Relaxed structures: HfPt6Cu

In HfPt6Cu, one Cu atom in 4 was replaced by Mn, Ni or Zn. All runs used one cell of 32 atoms, in which the atoms and the lattice relaxed.

HfPt6Cu (P4/mmm), relaxed in r2SCAN:
{"group": "P4/mmm", "cell": {"a": 3.947, "c": 7.833}, "sites": [["Cu", "1b", 0, 0, 0.5], ["Hf", "1a", 0, 0, 0], ["Pt", "1c", 0.5, 0.5, 0], ["Pt", "1d", 0.5, 0.5, 0.5], ["Pt", "4i", 0, 0.5, 0.2557]]}

HfPt6Cu (P4/mmm), relaxed in PBEsol:
{"group": "P4/mmm", "cell": {"a": 3.925, "c": 7.791}, "sites": [["Cu", "1b", 0, 0, 0.5], ["Hf", "1a", 0, 0, 0], ["Pt", "1c", 0.5, 0.5, 0], ["Pt", "1d", 0.5, 0.5, 0.5], ["Pt", "4i", 0, 0.5, 0.2559]]}

HfPt6Cu (P4/mmm), relaxed in r2SCAN+rVV10:
{"group": "P4/mmm", "cell": {"a": 3.932, "c": 7.803}, "sites": [["Cu", "1b", 0, 0, 0.5], ["Hf", "1a", 0, 0, 0], ["Pt", "1c", 0.5, 0.5, 0], ["Pt", "1d", 0.5, 0.5, 0.5], ["Pt", "4i", 0, 0.5, 0.2559]]}

HfPt6Cu (P4/mmm), relaxed in HSE06:
{"group": "P4/mmm", "cell": {"a": 3.942, "c": 7.819}, "sites": [["Cu", "1b", 0, 0, 0.5], ["Hf", "1a", 0, 0, 0], ["Pt", "1c", 0.5, 0.5, 0], ["Pt", "1d", 0.5, 0.5, 0.5], ["Pt", "4i", 0, 0.5, 0.2556]]}

Mn substituting for Cu in HfPt6Cu (P4/mmm), 1 in 4, spin-polarized, relaxed in r2SCAN:
{"group": "I4/mmm", "cell": {"a": 7.905, "c": 15.698}, "sites": [["Cu", "2b", 0, 0, 0.5], ["Cu", "4c", 0, 0.5, 0], ["Hf", "4d", 0, 0.5, 0.25], ["Hf", "4e", 0, 0, 0.2499], ["Mn", "2a", 0, 0, 0], ["Pt", "8f", 0.25, 0.25, 0.25], ["Pt", "8h", 0.2491, 0.2491, 0.5], ["Pt", "16n", 0, 0.2499, 0.3775], ["Pt", "16n", 0, 0.2509, 0.1226]]}

Mn substituting for Cu in HfPt6Cu (P4/mmm), 1 in 4, spin-polarized, relaxed in PBEsol:
{"group": "I4/mmm", "cell": {"a": 7.853, "c": 15.615}, "sites": [["Cu", "2b", 0, 0, 0.5], ["Cu", "4c", 0, 0.5, 0], ["Hf", "4d", 0, 0.5, 0.25], ["Hf", "4e", 0, 0, 0.2503], ["Mn", "2a", 0, 0, 0], ["Pt", "8f", 0.25, 0.25, 0.25], ["Pt", "8h", 0.2493, 0.2493, 0], ["Pt", "16n", 0, 0.2501, 0.1224], ["Pt", "16n", 0, 0.2501, 0.3778]]}

Mn substituting for Cu in HfPt6Cu (P4/mmm), 1 in 4, spin-polarized, relaxed in r2SCAN+rVV10:
{"group": "I4/mmm", "cell": {"a": 7.874, "c": 15.639}, "sites": [["Cu", "2b", 0, 0, 0.5], ["Cu", "4c", 0, 0.5, 0], ["Hf", "4d", 0, 0.5, 0.25], ["Hf", "4e", 0, 0, 0.2499], ["Mn", "2a", 0, 0, 0], ["Pt", "8f", 0.25, 0.25, 0.25], ["Pt", "8h", 0.2492, 0.2492, 0.5], ["Pt", "16n", 0, 0.2499, 0.3776], ["Pt", "16n", 0, 0.2509, 0.1225]]}

Mn substituting for Cu in HfPt6Cu (P4/mmm), 1 in 4, spin-polarized, relaxed in HSE06:
{"group": "I4/mmm", "cell": {"a": 7.901, "c": 15.662}, "sites": [["Cu", "2b", 0, 0, 0.5], ["Cu", "4c", 0, 0.5, 0], ["Hf", "4d", 0, 0.5, 0.25], ["Hf", "4e", 0, 0, 0.2498], ["Mn", "2a", 0, 0, 0], ["Pt", "8f", 0.25, 0.25, 0.25], ["Pt", "8h", 0.2489, 0.2489, 0.5], ["Pt", "16n", 0, 0.2497, 0.3774], ["Pt", "16n", 0, 0.2513, 0.1228]]}

Ni substituting for Cu in HfPt6Cu (P4/mmm), 1 in 4, spin-polarized, relaxed in r2SCAN:
{"group": "I4/mmm", "cell": {"a": 7.893, "c": 15.667}, "sites": [["Cu", "2b", 0, 0, 0.5], ["Cu", "4c", 0, 0.5, 0], ["Hf", "4d", 0, 0.5, 0.25], ["Hf", "4e", 0, 0, 0.2506], ["Ni", "2a", 0, 0, 0], ["Pt", "8f", 0.25, 0.25, 0.25], ["Pt", "8h", 0.247, 0.247, 0], ["Pt", "16n", 0, 0.2498, 0.3784], ["Pt", "16n", 0, 0.2502, 0.1227]]}

Ni substituting for Cu in HfPt6Cu (P4/mmm), 1 in 4, spin-polarized, relaxed in PBEsol:
{"group": "I4/mmm", "cell": {"a": 7.84, "c": 15.6}, "sites": [["Cu", "2b", 0, 0, 0.5], ["Cu", "4c", 0, 0.5, 0], ["Hf", "4d", 0, 0.5, 0.25], ["Hf", "4e", 0, 0, 0.2506], ["Ni", "2a", 0, 0, 0], ["Pt", "8f", 0.25, 0.25, 0.25], ["Pt", "8h", 0.2473, 0.2473, 0], ["Pt", "16n", 0, 0.2494, 0.1223], ["Pt", "16n", 0, 0.2501, 0.3783]]}

Ni substituting for Cu in HfPt6Cu (P4/mmm), 1 in 4, spin-polarized, relaxed in r2SCAN+rVV10:
{"group": "I4/mmm", "cell": {"a": 7.862, "c": 15.609}, "sites": [["Cu", "2b", 0, 0, 0.5], ["Cu", "4c", 0, 0.5, 0], ["Hf", "4d", 0, 0.5, 0.25], ["Hf", "4e", 0, 0, 0.2506], ["Ni", "2a", 0, 0, 0], ["Pt", "8f", 0.25, 0.25, 0.25], ["Pt", "8h", 0.2473, 0.2473, 0], ["Pt", "16n", 0, 0.2498, 0.3785], ["Pt", "16n", 0, 0.2501, 0.1225]]}

Ni substituting for Cu in HfPt6Cu (P4/mmm), 1 in 4, spin-polarized, relaxed in HSE06 (doubtful):
{"group": "I4/mmm", "cell": {"a": 7.907, "c": 15.586}, "sites": [["Cu", "2b", 0, 0, 0.5], ["Cu", "4c", 0, 0.5, 0], ["Hf", "4d", 0, 0.5, 0.25], ["Hf", "4e", 0, 0, 0.2509], ["Ni", "2a", 0, 0, 0], ["Pt", "8f", 0.25, 0.25, 0.25], ["Pt", "8h", 0.2473, 0.2473, 0], ["Pt", "16n", 0, 0.2499, 0.3785], ["Pt", "16n", 0, 0.2505, 0.1228]]}

Zn substituting for Cu in HfPt6Cu (P4/mmm), 1 in 4, relaxed in r2SCAN:
{"group": "I4/mmm", "cell": {"a": 7.909, "c": 15.647}, "sites": [["Cu", "2b", 0, 0, 0.5], ["Cu", "4c", 0, 0.5, 0], ["Hf", "4d", 0, 0.5, 0.25], ["Hf", "4e", 0, 0, 0.2501], ["Pt", "8f", 0.25, 0.25, 0.25], ["Pt", "8h", 0.249, 0.249, 0.5], ["Pt", "16n", 0, 0.2499, 0.3778], ["Pt", "16n", 0, 0.2506, 0.1224], ["Zn", "2a", 0, 0, 0]]}

Zn substituting for Cu in HfPt6Cu (P4/mmm), 1 in 4, relaxed in PBEsol:
{"group": "I4/mmm", "cell": {"a": 7.864, "c": 15.568}, "sites": [["Cu", "2b", 0, 0, 0.5], ["Cu", "4c", 0, 0.5, 0], ["Hf", "4d", 0, 0.5, 0.25], ["Hf", "4e", 0, 0, 0.25], ["Pt", "8f", 0.25, 0.25, 0.25], ["Pt", "8h", 0.2488, 0.2488, 0.5], ["Pt", "16n", 0, 0.2499, 0.3778], ["Pt", "16n", 0, 0.2507, 0.1222], ["Zn", "2a", 0, 0, 0]]}

Zn substituting for Cu in HfPt6Cu (P4/mmm), 1 in 4, relaxed in r2SCAN+rVV10:
{"group": "I4/mmm", "cell": {"a": 7.879, "c": 15.587}, "sites": [["Cu", "2b", 0, 0, 0.5], ["Cu", "4c", 0, 0.5, 0], ["Hf", "4d", 0, 0.5, 0.25], ["Hf", "4e", 0, 0, 0.2501], ["Pt", "8f", 0.25, 0.25, 0.25], ["Pt", "8h", 0.249, 0.249, 0.5], ["Pt", "16n", 0, 0.2499, 0.3779], ["Pt", "16n", 0, 0.2506, 0.1222], ["Zn", "2a", 0, 0, 0]]}

Zn substituting for Cu in HfPt6Cu (P4/mmm), 1 in 4, relaxed in HSE06:
{"group": "I4/mmm", "cell": {"a": 7.901, "c": 15.611}, "sites": [["Cu", "2b", 0, 0, 0.5], ["Cu", "4c", 0, 0.5, 0], ["Hf", "4d", 0, 0.5, 0.25], ["Hf", "4e", 0, 0, 0.2504], ["Pt", "8f", 0.25, 0.25, 0.25], ["Pt", "8h", 0.2495, 0.2495, 0.5], ["Pt", "16n", 0, 0.2499, 0.3778], ["Pt", "16n", 0, 0.2505, 0.1225], ["Zn", "2a", 0, 0, 0]]}
